Relaxed structures from a DFT study of Cu on Be's site in BeO (P63mc)

They can include metastable forms and reference structures, such as a clean host or a free molecule. Learned potentials proposed many of the starting structures, and made any amorphous part.

A periodic cell (Be51CuO52, charge +2, net moment 1 μB), relaxed in DD-RSH-CAM:
104
Lattice="6.7271 6.991 0 -2.6908 9.3213 0 4.0363 2.3303 8.741" pbc="T T T"
Be 1.399 3.946 0.018
Be 5.326 6.138 0.014
Be 0.006 6.208 0.005
Be -1.295 8.462 0.025
Be 1.334 8.541 0.005
Be 3.924 8.559 0.025
Be 0.111 10.875 0.017
Be 5.325 10.939 0.028
O 1.338 3.886 1.648
O 2.683 6.225 1.642
O 5.378 6.224 1.644
O 2.7 10.87 1.646
O 4.043 13.215 1.641
O 4.033 3.883 1.715
O 0.002 6.215 1.652
O -1.344 8.547 1.653
O 1.339 8.549 1.655
O 4.026 8.547 1.659
O 6.728 8.546 1.731
O 0.004 10.868 1.651
O 5.381 10.881 1.655
Be 2.646 3.08 2.148
Be 4.023 5.491 2.139
Be 2.744 12.401 2.135
Be 1.341 5.455 2.188
Be 0.008 7.762 2.197
Be 2.672 7.776 2.195
Be 5.331 7.755 2.232
Be -1.299 10.066 2.236
Be 1.358 10.089 2.192
Be 4.036 10.098 2.198
Be 6.717 10.151 2.228
Be 5.389 12.442 2.192
Be 4.041 14.759 2.191
O 2.688 3.107 3.822
Be 4.038 3.884 3.794
O 1.346 5.439 3.831
O 4.036 5.441 3.816
O -0.001 7.77 3.841
O 2.688 7.767 3.839
O 5.375 7.763 3.846
O 8.081 7.765 3.85
O 1.348 10.101 3.837
O 4.035 10.097 3.837
O 6.725 10.109 3.843
O 2.695 12.428 3.818
O 5.382 12.433 3.834
O 4.035 14.761 3.833
Be 1.332 3.902 4.363
Be 2.674 6.223 4.358
Be 5.396 6.214 4.366
Be 1.342 8.544 4.371
Be 4.028 8.546 4.376
Be 6.726 8.549 4.373
Be 0.008 10.862 4.368
Be 2.692 10.86 4.359
Be 5.37 10.883 4.374
Be 4.053 13.215 4.355
Be 6.727 13.212 4.37
Be 5.385 15.528 4.378
O 2.692 6.226 6.013
O 5.386 6.214 6.017
O 4.035 8.541 6.023
O 6.726 8.545 6.02
O 9.4 8.537 6.018
O 1.339 8.559 6.026
O 2.697 10.87 6.012
O 5.373 10.879 6.022
O 8.053 10.88 6.007
O 4.056 13.205 6.006
O 6.743 13.211 6.023
O 5.376 15.525 6.028
O 4.033 3.87 6.35
Be 4.035 5.6 6.549
Be 5.387 7.787 6.548
Be 6.692 10.098 6.55
Be 5.422 12.429 6.548
Be 8.048 7.738 6.551
Be 2.677 7.797 6.551
Be 9.237 10.008 6.56
Be 1.341 10.1 6.551
Be 4.049 10.076 6.551
Be 2.866 12.338 6.557
Be 8.07 12.437 6.553
Be 4.048 14.754 6.557
Be 6.73 14.762 6.556
O 6.731 5.428 8.225
O 4.04 5.572 8.192
O 8.047 7.732 8.216
O 2.68 7.787 8.205
O 5.387 7.776 8.202
O 9.208 10.023 8.185
O 4.046 10.07 8.204
O 6.681 10.102 8.202
O 2.893 12.356 8.186
O 5.431 12.429 8.203
O 8.085 12.429 8.209
O 6.727 14.766 8.22
O 8.068 17.123 8.211
Cu 4.03 3.82 8.67
Be 6.711 8.558 8.734
Be 6.745 13.208 8.737
Be 5.383 15.523 8.738
Be 8.071 15.547 8.735

A periodic cell (Be51CuO52, charge +1, net moment 2 μB), relaxed in DD-RSH-CAM:
104
Lattice="6.7271 6.991 0 -2.6908 9.3213 0 4.0363 2.3303 8.741" pbc="T T T"
Be 1.392 3.93 0.015
Be 5.319 6.15 0.013
Be 0.005 6.207 0.002
Be 2.678 6.218 0.003
Be -1.297 8.48 0.011
Be 1.336 8.542 0.002
Be 3.934 8.552 0.011
Be 0.102 10.877 0.013
Be 2.71 10.885 0.003
Be 5.341 10.931 0.012
Be 1.344 13.194 0.004
Be 4.028 13.219 0.002
O -1.342 8.547 1.647
O 5.382 10.88 1.649
O 1.348 3.883 1.654
O 4.034 3.882 1.659
O 0.001 6.214 1.651
O 2.689 6.215 1.655
O 5.369 6.215 1.651
O 1.34 8.547 1.653
O 4.024 8.547 1.652
O 6.725 8.541 1.703
O 0.011 10.876 1.657
O 2.698 10.881 1.656
O 4.033 13.214 1.652
Be 2.697 3.108 2.196
Be 1.345 5.446 2.189
Be 4.024 5.43 2.194
Be 0.007 7.763 2.192
Be 2.677 7.768 2.192
Be 5.334 7.75 2.216
Be -1.303 10.078 2.216
Be 1.359 10.096 2.192
Be 4.033 10.103 2.192
Be 6.725 10.14 2.211
Be 2.692 12.431 2.19
Be 5.381 12.439 2.188
Be 4.034 14.76 2.187
O 1.344 5.441 3.831
O 0 7.769 3.836
O 2.688 7.768 3.837
O 5.375 7.766 3.837
O 8.075 7.767 3.837
O 1.347 10.097 3.836
O 4.037 10.098 3.834
O 6.724 10.102 3.834
O 5.383 12.43 3.83
O 4.037 14.763 3.829
O 2.694 3.11 3.852
O 4.034 5.429 3.853
O 2.687 12.433 3.851
Be 1.336 3.894 4.362
Be 4.037 3.88 4.365
Be 2.682 6.22 4.363
Be 5.388 6.213 4.365
Be 1.343 8.546 4.37
Be 4.029 8.547 4.372
Be 6.725 8.546 4.37
Be 0.003 10.869 4.366
Be 2.692 10.868 4.361
Be 5.375 10.881 4.37
Be 4.047 13.211 4.357
Be 6.727 13.209 4.367
Be 5.383 15.53 4.371
O 2.686 6.222 6.013
O 5.389 6.217 6.013
O 4.036 8.541 6.02
O 6.724 8.547 6.017
O 9.407 8.536 6.012
O 1.343 8.553 6.023
O 2.695 10.866 6.011
O 5.375 10.879 6.018
O 8.051 10.884 6.004
O 4.057 13.211 6.002
O 6.734 13.212 6.017
O 5.381 15.534 6.019
O 4.035 3.875 6.121
Be 2.614 3.078 6.499
Be 4.036 5.49 6.498
Be 2.684 7.781 6.55
Be 5.384 7.774 6.548
Be 8.059 7.755 6.548
Be 1.342 10.101 6.547
Be 4.042 10.087 6.547
Be 6.705 10.1 6.548
Be 2.766 12.398 6.498
Be 5.404 12.431 6.549
Be 8.067 12.437 6.547
Be 4.046 14.758 6.547
Be 6.729 14.763 6.554
O 6.729 5.427 8.209
O 4.038 5.567 8.179
O 8.046 7.739 8.206
O 2.678 7.789 8.207
O 5.387 7.772 8.205
O 9.21 10.027 8.167
O 4.046 10.071 8.204
O 6.681 10.095 8.204
O 2.897 12.357 8.166
O 5.434 12.43 8.207
O 8.083 12.43 8.208
O 6.731 14.767 8.21
O 8.065 17.123 8.211
Cu 4.035 3.82 8.617

A periodic cell (Be51CuO52, net moment 1 μB), relaxed in DD-RSH-CAM:
104
Lattice="6.7271 6.991 0 -2.6908 9.3213 0 4.0363 2.3303 8.741" pbc="T T T"
O 0 6.214 1.648
O -1.344 8.546 1.65
O 1.343 8.544 1.648
O 4.034 8.543 1.649
O 5.386 10.881 1.649
O 1.342 3.886 1.653
O 4.032 3.878 1.656
O 2.691 6.216 1.651
O 5.372 6.215 1.654
O 0.001 10.869 1.655
O 2.698 10.877 1.652
O 4.031 13.21 1.652
O 6.724 8.545 1.823
Be 2.688 3.104 2.186
Be 1.345 5.442 2.183
Be 4.03 5.432 2.188
Be 0.002 7.766 2.183
Be 2.688 7.769 2.184
Be 5.362 7.76 2.233
Be -1.332 10.088 2.232
Be 1.351 10.095 2.182
Be 4.041 10.098 2.182
Be 6.725 10.117 2.233
Be 2.688 12.429 2.186
Be 5.381 12.434 2.183
Be 4.033 14.763 2.179
O 2.692 3.106 3.846
O 1.344 5.441 3.829
O 4.035 5.429 3.846
O -0.002 7.766 3.833
O 2.688 7.771 3.832
O 1.347 10.096 3.827
O 4.04 10.097 3.832
O 2.686 12.43 3.844
O 5.381 12.431 3.831
O 4.037 14.762 3.827
O 5.367 7.76 3.863
O 8.085 7.757 3.862
O 6.725 10.114 3.863
Be 1.341 3.893 4.372
Be 4.034 3.881 4.385
Be 2.685 6.22 4.359
Be 5.385 6.212 4.372
Be 1.342 8.545 4.364
Be 4.031 8.544 4.376
Be 6.727 8.546 4.373
Be 0.004 10.867 4.373
Be 2.691 10.867 4.359
Be 5.376 10.881 4.376
Be 4.041 13.211 4.359
Be 6.727 13.206 4.364
Be 5.382 15.529 4.378
O 2.679 6.232 5.997
O 5.395 6.223 6.006
O 1.339 8.548 6.014
O 4.033 8.542 6.021
O 6.728 8.549 6.022
O 9.413 8.528 6.006
O 2.693 10.855 5.997
O 5.373 10.878 6.021
O 8.057 10.886 6.006
O 4.055 13.207 5.998
O 6.733 13.208 6.014
O 5.381 15.525 6.023
O 4.035 3.884 6.091
Be 4.035 5.506 6.531
Be 1.342 10.099 6.546
Be 9.358 10.065 6.532
Be 2.749 12.393 6.526
Be 8.076 12.434 6.547
Be 4.036 14.752 6.548
Be 2.681 7.782 6.553
Be 5.387 7.777 6.553
Be 8.064 7.753 6.552
Be 4.038 10.088 6.554
Be 6.715 10.102 6.552
Be 5.397 12.43 6.552
Be 6.728 14.758 6.554
O 4.036 5.681 8.136
O 9.205 9.975 8.138
O 2.903 12.305 8.132
O 6.717 5.418 8.203
O 8.044 7.72 8.205
O 2.663 7.815 8.205
O 5.402 7.799 8.204
O 4.052 10.064 8.203
O 6.688 10.101 8.203
O 5.435 12.428 8.204
O 8.092 12.43 8.202
O 6.726 14.759 8.207
O 8.063 17.106 8.202
Cu 4.036 3.882 8.719
Be 5.395 6.27 8.731
Be 4.042 8.544 8.734
Be 9.363 8.503 8.732
Be 6.725 8.551 8.735
Be 2.733 10.835 8.73
Be 5.376 10.87 8.734
Be 8.016 10.858 8.729
Be 4.096 13.179 8.732
Be 6.749 13.206 8.738
Be 9.409 13.272 8.73
Be 5.368 15.515 8.74
Be 8.059 15.556 8.738

A periodic cell (Be51CuO52, charge -1), relaxed in DD-RSH-CAM:
104
Lattice="6.7271 6.991 0 -2.6908 9.3213 0 4.0363 2.3303 8.741" pbc="T T T"
Cu 0.005 1.554 0.03
O -0.001 6.212 1.647
O 2.693 6.217 1.649
O 1.341 8.545 1.647
O 1.343 3.885 1.653
O 4.03 3.876 1.651
O 5.372 6.216 1.655
O -1.345 8.547 1.652
O 4.034 8.544 1.652
O 0 10.868 1.654
O 2.699 10.876 1.651
O 5.387 10.881 1.653
O 4.03 13.213 1.651
O 6.725 8.545 1.966
Be 2.681 3.099 2.181
Be 1.345 5.435 2.176
Be 4.035 5.434 2.183
Be -0.004 7.768 2.176
Be 2.692 7.771 2.176
Be 5.38 7.77 2.236
Be -1.35 10.098 2.236
Be 1.346 10.098 2.176
Be 4.048 10.095 2.176
Be 6.727 10.096 2.236
Be 2.688 12.429 2.182
Be 5.38 12.429 2.177
Be 4.032 14.772 2.174
O 2.686 3.103 3.839
O 1.345 5.445 3.824
O 4.031 5.431 3.836
O 0.001 7.763 3.83
O 2.684 7.773 3.828
O 1.351 10.093 3.824
O 4.043 10.095 3.832
O 2.69 12.427 3.832
O 5.381 12.434 3.829
O 4.038 14.764 3.826
O 8.099 7.746 3.886
O 5.349 7.753 3.886
O 6.722 10.134 3.887
Be 1.341 3.896 4.377
Be 4.032 3.88 4.384
Be 2.685 6.221 4.359
Be 5.38 6.211 4.376
Be 1.342 8.544 4.365
Be 4.028 8.541 4.384
Be 6.726 8.546 4.358
Be 0.006 10.865 4.376
Be 2.694 10.866 4.358
Be 5.377 10.884 4.383
Be 4.04 13.212 4.357
Be 6.729 13.206 4.364
Be 5.386 15.528 4.383
O 4.036 3.883 6.034
O 2.675 6.23 5.989
O 5.402 6.218 6.001
O 1.338 8.546 6.013
O 4.032 8.542 6.027
O 9.42 8.526 6.001
O 6.732 8.55 6.021
O 2.689 10.851 5.988
O 5.368 10.882 6.027
O 8.058 10.893 6.002
O 4.055 13.212 5.987
O 6.729 13.208 6.013
O 5.382 15.524 6.025
Be 1.342 10.102 6.548
Be 2.729 12.405 6.546
Be 8.078 12.432 6.548
Be 2.654 3.087 6.555
Be 4.037 5.481 6.551
Be 2.682 7.774 6.558
Be 5.39 7.77 6.556
Be 8.07 7.76 6.555
Be 4.031 10.093 6.562
Be 6.721 10.103 6.556
Be 5.387 12.433 6.559
Be 4.034 14.75 6.552
Be 6.726 14.757 6.554
O 4.034 5.72 8.105
O 9.172 9.957 8.109
O 2.936 12.284 8.1
O 6.72 5.419 8.201
O 8.043 7.715 8.205
O 2.658 7.818 8.204
O 5.409 7.802 8.204
O 4.052 10.056 8.205
O 6.683 10.105 8.204
O 5.442 12.431 8.206
O 8.09 12.434 8.197
O 6.728 14.759 8.205
O 8.062 17.101 8.198
Be 5.373 6.245 8.72
Be 4.042 8.538 8.729
Be 9.375 8.534 8.722
Be 6.728 8.554 8.728
Be 2.72 10.864 8.72
Be 5.372 10.872 8.729
Be 8.048 10.855 8.72
Be 4.064 13.173 8.721
Be 6.753 13.204 8.735
Be 9.428 13.247 8.722
Be 5.365 15.514 8.735
Be 8.061 15.56 8.736

A periodic cell (Be51CuO52, charge -2, net moment 1 μB), relaxed in DD-RSH-CAM:
104
Lattice="6.7271 6.991 0 -2.6908 9.3213 0 4.0363 2.3303 8.741" pbc="T T T"
Be 2.718 10.874 0
Cu 0.086 1.479 0.077
O 4.033 3.881 1.65
O 4.027 13.213 1.65
O 1.346 3.889 1.669
O 0.008 6.198 1.658
O 2.69 6.216 1.655
O 5.362 6.212 1.67
O -1.327 8.487 1.684
O 1.341 8.538 1.654
O 4.011 8.545 1.655
O 0.044 10.879 1.662
O 2.71 10.876 1.657
O 5.377 10.898 1.659
Be -1.409 10.121 2.057
Be 2.684 3.092 2.18
Be 1.35 5.432 2.182
Be 4.034 5.433 2.182
Be -0.002 7.757 2.187
Be 2.683 7.772 2.179
O 6.639 8.603 2.163
Be 1.347 10.094 2.176
Be 4.052 10.094 2.18
Be 2.689 12.429 2.175
Be 5.378 12.436 2.176
Be 4.035 14.776 2.179
Be 5.344 7.769 2.256
Be 6.711 10.136 2.266
O 2.683 3.105 3.837
O 4.021 5.421 3.837
O 1.35 5.456 3.834
O 0.007 7.755 3.844
O 2.675 7.771 3.836
O 1.354 10.083 3.819
O 4.049 10.091 3.833
O 2.689 12.426 3.822
O 5.379 12.447 3.824
O 4.029 14.77 3.826
O 5.3 7.726 3.918
O 8.111 7.74 3.879
O 6.72 10.196 3.922
Be 6.726 8.548 4.242
Be 2.691 10.854 4.342
Be 4.044 13.227 4.342
Be 1.344 3.909 4.39
Be 4.025 3.875 4.377
Be 2.687 6.22 4.367
Be 5.366 6.202 4.388
Be 1.338 8.541 4.369
Be 4.017 8.537 4.403
Be -0.007 10.857 4.361
Be 5.372 10.902 4.402
Be 6.728 13.209 4.373
Be 5.386 15.547 4.366
O 2.68 10.829 5.948
O 4.075 13.235 5.945
O 4.04 3.88 6.013
O 2.677 6.228 5.996
O 5.398 6.21 6.01
O 1.339 8.538 6.015
O 4.024 8.543 6.042
O 9.42 8.531 5.995
O 6.725 8.554 6.014
O 5.357 10.888 6.04
O 8.063 10.903 6.008
O 6.732 13.207 6.018
O 5.387 15.532 6.022
Be 8.065 7.773 6.545
Be 1.339 10.102 6.538
Be 6.719 10.098 6.549
Be 2.755 12.395 6.474
Be 4.041 14.755 6.543
Be 2.662 3.091 6.552
Be 4.04 5.462 6.561
Be 2.684 7.77 6.568
Be 5.396 7.77 6.554
Be 4.017 10.103 6.587
Be 5.377 12.438 6.575
Be 8.078 12.434 6.559
Be 6.724 14.759 6.556
O 3.076 12.228 7.943
O 4.024 5.677 8.114
O 9.175 9.983 8.096
O 6.738 5.43 8.187
O 8.055 7.73 8.205
O 2.661 7.8 8.211
O 5.409 7.781 8.209
O 4.052 10.035 8.22
O 6.68 10.102 8.204
O 5.466 12.437 8.215
O 8.088 12.437 8.203
O 6.731 14.761 8.206
O 8.061 17.084 8.179
Be 5.368 6.202 8.729
Be 4.047 8.534 8.736
Be 6.731 8.546 8.726
Be 9.417 8.573 8.731
Be 2.669 10.939 8.738
Be 5.362 10.871 8.727
Be 8.047 10.855 8.719
Be 4.028 13.182 8.72
Be 9.433 13.228 8.729
Be 5.372 15.528 8.729
Be 8.067 15.56 8.732

A periodic cell (Be51CuO52, charge -3), relaxed in DD-RSH-CAM:
104
Lattice="6.7271 6.991 0 -2.6908 9.3213 0 4.0363 2.3303 8.741" pbc="T T T"
Be 0.018 6.203 0.008
Be -0.442 10.927 0.048
Be 2.725 10.856 -0.001
O 1.342 3.894 1.688
O 4.033 3.877 1.66
O 0.005 6.203 1.672
O 2.696 6.213 1.669
O 5.368 6.218 1.667
O -1.329 8.508 1.661
O 1.344 8.538 1.662
O 4.024 8.543 1.66
Be -1.482 10.197 1.68
O 0.055 10.891 1.7
O 2.721 10.877 1.667
O 5.389 10.891 1.655
O 4.03 13.22 1.651
Be 2.685 3.081 2.204
Be 1.35 5.439 2.194
Be 4.036 5.426 2.186
Be -0.011 7.785 2.185
Be 2.676 7.775 2.182
Be 1.331 10.096 2.169
Be 4.055 10.094 2.18
Be 2.69 12.426 2.176
Be 5.383 12.439 2.179
Be 4.053 14.795 2.177
Be 5.32 7.749 2.276
O 6.648 8.577 2.31
Be 6.721 10.148 2.271
O 4.023 5.418 3.841
O 1.351 5.457 3.843
O -0.003 7.761 3.849
O 2.672 7.775 3.841
O 1.348 10.081 3.822
O 4.058 10.086 3.825
O 2.692 12.427 3.82
O 5.382 12.443 3.817
O 4.029 14.784 3.816
O 2.684 3.111 3.86
O 5.265 7.706 3.922
Be 6.752 8.527 3.934
O 6.726 10.221 3.921
O 8.107 7.743 4.04
Be 2.688 10.837 4.321
Be 4.06 13.24 4.324
Be 1.345 3.907 4.411
Be 4.026 3.873 4.381
Be 2.683 6.225 4.365
Be 5.37 6.202 4.4
Be 1.327 8.545 4.367
Be 4.017 8.539 4.421
Be -0.024 10.852 4.389
Be 5.377 10.897 4.415
Be 6.725 13.215 4.381
Be 5.382 15.567 4.398
O 2.675 10.8 5.904
O 4.094 13.258 5.9
O 4.053 3.881 6.016
O 2.676 6.233 5.987
O 5.398 6.21 6.013
O 1.332 8.539 6.019
O 9.437 8.544 6.033
O 5.359 10.878 6.037
O 8.07 10.898 6.029
O 6.741 13.209 6.014
O 4.021 8.538 6.05
O 6.715 8.553 6.147
O 5.387 15.513 6.06
Be 2.8 12.374 6.397
Be 4.039 5.478 6.545
Be 8.047 7.776 6.543
Be 1.344 10.105 6.538
Be 2.67 3.09 6.562
Be 2.683 7.778 6.569
Be 5.409 7.78 6.578
Be 4.025 10.114 6.605
Be 6.713 10.071 6.574
Be 5.365 12.418 6.628
Be 8.074 12.435 6.563
Be 4.04 14.746 6.551
Be 6.72 14.749 6.57
O 3.265 12.114 7.778
O 3.995 5.71 8.087
O 9.205 9.998 8.124
O 6.702 5.431 8.19
O 8.069 7.715 8.235
O 2.654 7.814 8.214
O 5.399 7.761 8.246
O 4.093 9.998 8.225
O 6.713 10.079 8.236
O 5.594 12.368 8.19
O 8.124 12.437 8.206
O 6.737 14.761 8.218
O 8.071 17.107 8.183
Cu 4.133 3.826 8.729
Be 5.346 6.191 8.737
Be 6.731 8.53 8.726
Be 9.405 8.558 8.726
Be 5.387 10.884 8.717
Be 8.047 10.858 8.724
Be 2.677 11 8.703
Be 9.423 13.248 8.721
Be 5.359 15.497 8.735
Be 8.069 15.575 8.735

A periodic cell (Be51CuO52, charge -2, net moment 1 μB), relaxed in DD-RSH-CAM:
104
Lattice="6.7271 6.991 0 -2.6908 9.3213 0 4.0363 2.3303 8.741" pbc="T T T"
Be 2.715 10.871 0.003
Cu 0.111 1.518 0.084
O -1.327 8.505 1.648
O 1.349 3.892 1.679
O 4.038 3.881 1.654
O 0.008 6.202 1.659
O 2.698 6.216 1.659
O 5.37 6.214 1.666
O 1.344 8.539 1.653
O 4.019 8.54 1.659
O 0.065 10.883 1.677
O 2.716 10.875 1.661
O 5.383 10.894 1.657
O 4.03 13.213 1.652
Be -1.401 10.145 1.956
Be 2.691 3.095 2.193
Be 1.354 5.436 2.187
Be 4.038 5.43 2.187
Be -0.001 7.766 2.186
Be 2.683 7.77 2.183
O 6.639 8.585 2.236
Be 1.356 10.093 2.187
Be 4.057 10.091 2.181
Be 2.692 12.428 2.183
Be 5.382 12.436 2.18
Be 4.041 14.779 2.177
Be 5.329 7.755 2.272
Be 6.718 10.141 2.266
O 2.688 3.106 3.848
O 4.025 5.418 3.842
O 1.352 5.454 3.837
O 0.004 7.757 3.841
O 2.676 7.771 3.838
O 1.36 10.083 3.828
O 4.055 10.09 3.833
O 2.694 12.425 3.829
O 5.38 12.444 3.828
O 4.033 14.771 3.823
O 5.282 7.711 3.923
O 8.124 7.736 3.915
O 6.728 10.207 3.923
Be 6.734 8.539 4.1
Be 2.696 10.85 4.343
Be 4.049 13.226 4.345
Be 1.351 3.907 4.401
Be 4.029 3.873 4.385
Be 2.686 6.22 4.367
Be 5.37 6.197 4.397
Be 1.337 8.541 4.368
Be 4.017 8.536 4.41
Be -0.008 10.854 4.373
Be 5.377 10.898 4.406
Be 6.729 13.209 4.373
Be 5.388 15.552 4.376
O 2.687 10.821 5.948
O 4.045 3.879 6.023
O 2.676 6.229 5.993
O 5.401 6.205 6.015
O 1.337 8.537 6.017
O 4.025 8.538 6.044
O 9.43 8.533 6.013
O 6.727 8.551 6.047
O 5.361 10.886 6.042
O 8.07 10.896 6.022
O 4.075 13.227 5.952
O 6.732 13.206 6.02
O 5.389 15.522 6.032
Be 8.058 7.774 6.539
Be 1.342 10.099 6.542
Be 6.722 10.081 6.549
Be 2.755 12.385 6.472
Be 4.043 14.751 6.548
Be 2.672 3.09 6.565
Be 4.039 5.469 6.557
Be 2.684 7.769 6.569
Be 5.41 7.772 6.554
Be 4.028 10.092 6.575
Be 5.38 12.434 6.581
Be 8.079 12.431 6.559
Be 6.724 14.757 6.561
O 3.05 12.198 7.948
O 4.014 5.697 8.103
O 9.211 9.989 8.123
O 6.735 5.425 8.19
O 8.061 7.727 8.213
O 2.659 7.808 8.213
O 5.41 7.776 8.218
O 4.067 10.026 8.215
O 6.696 10.099 8.212
O 5.462 12.432 8.217
O 8.089 12.434 8.204
O 6.733 14.76 8.212
O 8.068 17.091 8.188
Be 5.365 6.193 8.737
Be 4.054 8.523 8.738
Be 6.73 8.541 8.728
Be 9.401 8.557 8.728
Be 2.718 10.877 8.706
Be 5.379 10.874 8.728
Be 8.057 10.855 8.724
Be 3.987 13.184 8.734
Be 9.427 13.236 8.726
Be 5.37 15.52 8.732
Be 8.067 15.561 8.736

A periodic cell (Be51CuO52, charge +2, net moment 3 μB), relaxed in DD-RSH-CAM:
104
Lattice="6.7271 6.991 0 -2.6908 9.3213 0 4.0363 2.3303 8.741" pbc="T T T"
Be 0.012 6.217 0.01
Be 2.7 6.226 0.013
Be -1.306 8.48 0.01
Be 1.324 8.545 0.008
Be 0.073 10.864 0.014
Be 2.679 10.892 0.011
Be 1.351 13.175 0.011
Be 4.024 13.215 0.011
Be 1.473 3.981 0.052
Be 5.348 6.054 0.051
Be 3.882 8.612 0.07
Be 5.259 10.979 0.067
O -1.34 8.546 1.647
O 1.344 8.542 1.649
O 1.349 3.886 1.656
O 4.032 3.879 1.662
O 0.001 6.214 1.65
O 2.693 6.214 1.656
O 5.374 6.209 1.656
O 4.026 8.551 1.658
O 6.709 8.555 1.732
O 0 10.869 1.654
O 2.697 10.877 1.655
O 5.375 10.885 1.657
O 4.035 13.209 1.655
Be 2.697 3.098 2.198
Be 4.022 5.426 2.2
Be 1.342 5.455 2.196
Be 5.338 7.748 2.232
Be 0.006 7.762 2.196
Be 2.671 7.764 2.201
Be -1.307 10.07 2.222
Be 1.357 10.092 2.189
Be 4.027 10.108 2.217
Be 6.721 10.147 2.232
Be 2.694 12.427 2.192
Be 5.383 12.451 2.204
Be 4.048 14.756 2.195
O 1.343 5.441 3.831
O 0.001 7.768 3.838
O 2.69 7.77 3.835
O 5.374 7.764 3.839
O 8.074 7.762 3.837
O 1.346 10.093 3.828
O 4.037 10.1 3.842
O 6.725 10.106 3.841
O 2.689 12.429 3.849
O 5.383 12.429 3.837
O 4.042 14.758 3.829
O 2.695 3.107 3.855
O 4.037 5.428 3.857
Be 1.333 3.898 4.35
Be 4.046 3.875 4.328
Be 2.675 6.226 4.345
Be 0.005 10.852 4.348
Be 5.403 6.216 4.351
Be 1.342 8.544 4.369
Be 4.03 8.548 4.375
Be 6.727 8.545 4.368
Be 2.688 10.863 4.362
Be 5.375 10.882 4.38
Be 4.047 13.208 4.362
Be 6.724 13.21 4.369
Be 5.386 15.526 4.373
O 2.685 6.222 6.001
O 5.395 6.219 5.998
O 1.345 8.546 6.024
O 4.038 8.537 6.021
O 6.731 8.546 6.015
O 9.413 8.529 5.998
O 2.693 10.86 6.01
O 5.38 10.875 6.026
O 8.067 10.882 6.004
O 4.051 13.205 6.011
O 6.739 13.206 6.023
O 5.381 15.528 6.023
O 4.03 3.888 6.125
Be 2.647 3.074 6.378
Be 4.042 5.493 6.381
Be 8.061 7.747 6.538
Be 2.686 7.784 6.538
Be 5.391 7.781 6.538
Be 1.348 10.089 6.538
Be 4.043 10.085 6.547
Be 6.714 10.096 6.533
Be 2.76 12.387 6.505
Be 5.401 12.428 6.548
Be 8.068 12.437 6.538
Be 4.048 14.752 6.54
Be 6.729 14.758 6.551
O 4.047 5.721 8.137
O 9.17 9.949 8.133
O 6.721 5.425 8.213
O 8.055 7.735 8.208
O 2.685 7.783 8.207
O 5.403 7.787 8.207
O 4.051 10.071 8.204
O 6.721 10.098 8.202
O 2.837 12.342 8.154
O 5.415 12.424 8.209
O 8.087 12.427 8.223
O 6.732 14.76 8.214
O 8.066 17.1 8.211
Cu 4.055 3.872 8.655

A periodic cell (Be51CuO52, charge +2, net moment 1 μB), relaxed in HSE06:
104
Lattice="6.7271 6.991 0 -2.6908 9.3213 0 4.0363 2.3303 8.741" pbc="T T T"
Be 1.422 3.944 0.042
Be 5.343 6.132 0.038
Be 0.002 6.204 0.008
Be 2.683 6.228 0.002
Be -1.301 8.445 0.045
Be 1.33 8.54 0.007
Be 3.909 8.584 0.047
Be 0.127 10.883 0.042
Be 5.293 10.959 0.045
Be 1.348 13.194 0.003
O 2.684 6.222 1.646
O 6.735 8.525 1.578
O 2.696 10.875 1.649
O 4.04 13.21 1.645
O 1.351 3.886 1.652
O 4.035 3.884 1.698
O 0.002 6.209 1.651
O 5.378 6.208 1.652
O -1.341 8.525 1.661
O 1.34 8.547 1.654
O 4.016 8.555 1.664
O 0.019 10.874 1.661
O 5.367 10.883 1.659
Be 2.663 3.086 2.166
Be 1.34 5.452 2.194
Be 4.022 5.476 2.156
Be 0.011 7.757 2.203
Be 2.672 7.773 2.201
Be 5.339 7.753 2.179
Be -1.305 10.065 2.181
Be 1.361 10.088 2.201
Be 4.028 10.102 2.209
Be 6.717 10.139 2.175
Be 2.732 12.407 2.151
Be 5.386 12.441 2.199
Be 4.041 14.75 2.2
O 2.69 3.107 3.835
O 1.343 5.437 3.831
O 4.034 5.439 3.831
O 0.001 7.769 3.842
O 2.688 7.764 3.84
O 5.387 7.767 3.812
O 8.07 7.771 3.814
O 1.346 10.099 3.842
O 4.032 10.098 3.842
O 6.726 10.089 3.807
O 2.694 12.428 3.832
O 5.381 12.431 3.837
O 4.036 14.758 3.836
Be 4.04 3.883 3.901
Be 1.329 3.895 4.357
Be 2.671 6.22 4.364
Be 5.397 6.217 4.359
Be 1.343 8.543 4.374
Be 4.033 8.544 4.363
Be 6.727 8.544 4.36
Be 0.001 10.861 4.364
Be 2.689 10.861 4.371
Be 5.376 10.876 4.363
Be 4.051 13.213 4.367
Be 6.725 13.211 4.371
Be 5.384 15.534 4.367
O 2.687 6.215 6.01
O 5.381 6.21 6.01
O 4.037 8.536 6.013
O 6.724 8.544 6.012
O 9.406 8.546 6.016
O 1.339 8.557 6.026
O 2.694 10.87 6.017
O 5.38 10.875 6.013
O 8.059 10.881 6.002
O 4.05 13.208 6.013
O 6.736 13.212 6.02
O 5.376 15.535 6.02
Be 4.03 5.558 6.548
Be 2.679 7.789 6.544
Be 5.384 7.779 6.54
Be 8.054 7.752 6.544
Be 1.342 10.102 6.549
Be 4.05 10.077 6.545
Be 6.702 10.096 6.544
Be 5.413 12.426 6.547
Be 8.066 12.437 6.546
Be 4.043 14.757 6.547
O 4.044 3.864 6.596
Be 9.289 10.042 6.555
Be 2.826 12.358 6.565
Be 6.726 14.764 6.551
O 6.725 5.426 8.22
O 4.01 5.693 8.203
O 8.05 7.745 8.213
O 2.669 7.802 8.203
O 5.386 7.771 8.2
O 9.154 10.017 8.212
O 4.049 10.063 8.202
O 6.683 10.095 8.202
O 2.963 12.302 8.213
O 5.436 12.425 8.205
O 8.079 12.434 8.21
O 6.723 14.771 8.217
O 8.065 17.127 8.212
Cu 4.061 3.823 8.461
Be 6.741 13.217 8.74
Be 8.059 15.555 8.74
